Relaxed structures: Ga3BAs4

One point defect at a time was put into Ga3BAs4: B vacancy; As vacancy (site 3 of 4); H interstitial. The perfect cell has 32 atoms. Its lattice was held, and the atoms relaxed.

Ga3BAs4 (P3m1), relaxed in PBEsol (GPAW):
{"group": "P3m1", "cell": {"a": 3.851, "c": 12.847}, "sites": [["As", "1a", 0, 0, 0.4548], ["As", "1a", 0, 0, 0.9292], ["As", "1c", "2/3", "1/3", 0.1912], ["As", "1c", "2/3", "1/3", 0.6667], ["B", "1c", "2/3", "1/3", 0.5039], ["Ga", "1a", 0, 0, 0.2627], ["Ga", "1a", 0, 0, 0.7389], ["Ga", "1c", "2/3", "1/3", 0.0006]]}

A neutral B vacancy in Ga3BAs4 (P3m1), 32-atom cell, relaxed in r2SCAN (VASP):
{"group": "P3m1", "cell": {"a": 7.692, "c": 12.8}, "sites": [["As", "1a", 0, 0, 0.3628], ["As", "1a", 0, 0, 0.7976], ["As", "1c", "2/3", "1/3", 0.0729], ["As", "1c", "2/3", "1/3", 0.5447], ["As", "3d", 0.0047, 0.5024, 0.3276], ["As", "3d", 0.1639, 0.3279, 0.07], ["As", "3d", 0.1891, 0.3783, 0.5462], ["As", "3d", 0.5015, 0.003, 0.8117], ["B", "3d", 0.0131, 0.5065, 0.4893], ["Ga", "1a", 0, 0, 0.9909], ["Ga", "1c", "2/3", "1/3", 0.2634], ["Ga", "1c", "2/3", "1/3", 0.737], ["Ga", "3d", 0.1564, 0.3128, 0.2625], ["Ga", "3d", 0.1716, 0.3433, 0.7371], ["Ga", "3d", 0.5001, 0.0001, 0.0031]]}

A neutral B vacancy in Ga3BAs4 (P3m1), 32-atom cell, relaxed in PBEsol (GPAW):
{"group": "P3m1", "cell": {"a": 7.703, "c": 12.847}, "sites": [["As", "1a", 0, 0, 0.381], ["As", "1a", 0, 0, 0.7955], ["As", "1c", "2/3", "1/3", 0.0732], ["As", "1c", "2/3", "1/3", 0.5424], ["As", "3d", 0.0056, 0.5028, 0.3286], ["As", "3d", 0.1627, 0.3254, 0.0716], ["As", "3d", 0.1861, 0.3723, 0.5419], ["As", "3d", 0.5012, 0.0024, 0.8113], ["B", "3d", 0.0125, 0.5063, 0.4895], ["Ga", "1a", 0, 0, 0.9877], ["Ga", "1c", "2/3", "1/3", 0.2637], ["Ga", "1c", "2/3", "1/3", 0.7352], ["Ga", "3d", 0.0008, 0.5004, 0.0032], ["Ga", "3d", 0.1528, 0.3056, 0.2645], ["Ga", "3d", 0.1719, 0.3439, 0.7337]]}

A neutral As vacancy (site 3 of 4) in Ga3BAs4 (P3m1), 32-atom cell, relaxed in r2SCAN (VASP):
{"group": "P3m1", "cell": {"a": 7.692, "c": 12.8}, "sites": [["As", "1a", 0, 0, 0.8077], ["As", "1c", "2/3", "1/3", 0.0694], ["As", "1c", "2/3", "1/3", 0.5447], ["As", "3d", 0.0049, 0.5024, 0.3273], ["As", "3d", 0.1636, 0.3272, 0.5426], ["As", "3d", 0.1656, 0.3311, 0.0718], ["As", "3d", 0.5002, 0.0003, 0.8081], ["B", "1a", 0, 0, 0.5249], ["B", "3d", 0.5064, 0.0128, 0.4895], ["Ga", "1a", 0, 0, 0.9977], ["Ga", "1c", "2/3", "1/3", 0.2612], ["Ga", "1c", "2/3", "1/3", 0.7375], ["Ga", "3d", 0.001, 0.5005, 0.0016], ["Ga", "3d", 0.1436, 0.2871, 0.2651], ["Ga", "3d", 0.1664, 0.3328, 0.7382]]}

A neutral As vacancy (site 3 of 4) in Ga3BAs4 (P3m1), 32-atom cell, relaxed in PBEsol (GPAW):
{"group": "P3m1", "cell": {"a": 7.703, "c": 12.847}, "sites": [["As", "1a", 0, 0, 0.8068], ["As", "1c", "2/3", "1/3", 0.0705], ["As", "1c", "2/3", "1/3", 0.5432], ["As", "3d", 0, 0.5, 0.8081], ["As", "3d", 0.0075, 0.5037, 0.3279], ["As", "3d", 0.1638, 0.3275, 0.5402], ["As", "3d", 0.1652, 0.3303, 0.0741], ["B", "1a", 0, 0, 0.5228], ["B", "3d", 0.5059, 0.0119, 0.4895], ["Ga", "1a", 0, 0, 0.9969], ["Ga", "1c", "2/3", "1/3", 0.2628], ["Ga", "1c", "2/3", "1/3", 0.7362], ["Ga", "3d", 0.0017, 0.5009, 0.0019], ["Ga", "3d", 0.1393, 0.2786, 0.2679], ["Ga", "3d", 0.1664, 0.3329, 0.736]]}

A neutral H interstitial in Ga3BAs4 (P3m1), 32-atom cell, relaxed in r2SCAN (VASP):
33
Lattice="3.8459 -6.6612 0 -7.6917 0 0 0 0 -12.7999" pbc="T T T"
Ga -3.814 -4.459 -12.779
Ga -1.868 -1.142 -12.752
As 0.021 -4.515 -10.408
As -5.694 -1.091 -10.408
As -3.844 -4.442 -10.334
As -1.818 -1.171 -10.29
Ga 0.16 -2.313 -9.516
Ga -1.922 -5.552 -9.449
Ga 1.935 -5.589 -9.446
Ga -3.806 -2.212 -9.446
As 0.493 -2.505 -7.109
As -1.904 -5.562 -6.999
As 1.874 -5.55 -6.983
As -3.871 -2.178 -6.983
H -1.243 -1.503 -6.853
B -3.828 -4.451 -6.319
B 0.138 -4.469 -6.337
B -5.676 -1.216 -6.337
B -2.211 -0.944 -6.307
As -3.806 -4.464 -4.235
As 0.05 -4.442 -4.25
As -5.743 -1.153 -4.25
As -1.972 -1.082 -4.246
Ga -1.872 -5.58 -3.369
Ga -0.026 -2.206 -3.395
Ga 1.957 -5.552 -3.299
Ga -3.827 -2.25 -3.299
As -1.901 -5.564 -0.931
As 1.964 -5.583 -0.871
As -3.798 -2.24 -0.871
As 0.026 -2.236 -0.937
Ga 0.027 -4.463 -0.042
Ga -5.736 -1.123 -0.042

A neutral H interstitial in Ga3BAs4 (P3m1), 32-atom cell, relaxed in PBEsol (GPAW):
33
Lattice="3.8513 -6.6706 0 -7.7026 0 0 0 0 -12.8471" pbc="T T T"
Ga -3.825 -4.462 -12.818
Ga -1.864 -1.147 -12.771
As 0.016 -4.534 -10.451
As -5.694 -1.082 -10.451
As -3.85 -4.448 -10.367
As -1.805 -1.181 -10.306
Ga -1.928 -5.558 -9.453
Ga 1.937 -5.597 -9.464
Ga 0.185 -2.33 -9.537
Ga -3.813 -2.214 -9.464
As 0.507 -2.516 -7.118
As -1.907 -5.569 -6.993
As 1.872 -5.55 -6.993
As -3.886 -2.182 -6.993
H -1.247 -1.504 -6.909
B 0.133 -4.478 -6.361
B -3.848 -4.449 -6.354
B -5.683 -1.211 -6.361
B -2.219 -0.942 -6.348
As -3.817 -4.467 -4.272
As 0.056 -4.45 -4.28
As -5.746 -1.158 -4.28
As -1.976 -1.083 -4.294
Ga -1.878 -5.586 -3.397
Ga -0.031 -2.206 -3.419
Ga 1.964 -5.567 -3.311
Ga -3.825 -2.253 -3.311
As -1.914 -5.566 -0.951
As 0.023 -2.237 -0.953
As 1.965 -5.599 -0.875
As -3.797 -2.238 -0.875
Ga 0.021 -4.469 -0.045
Ga -5.747 -1.119 -0.045
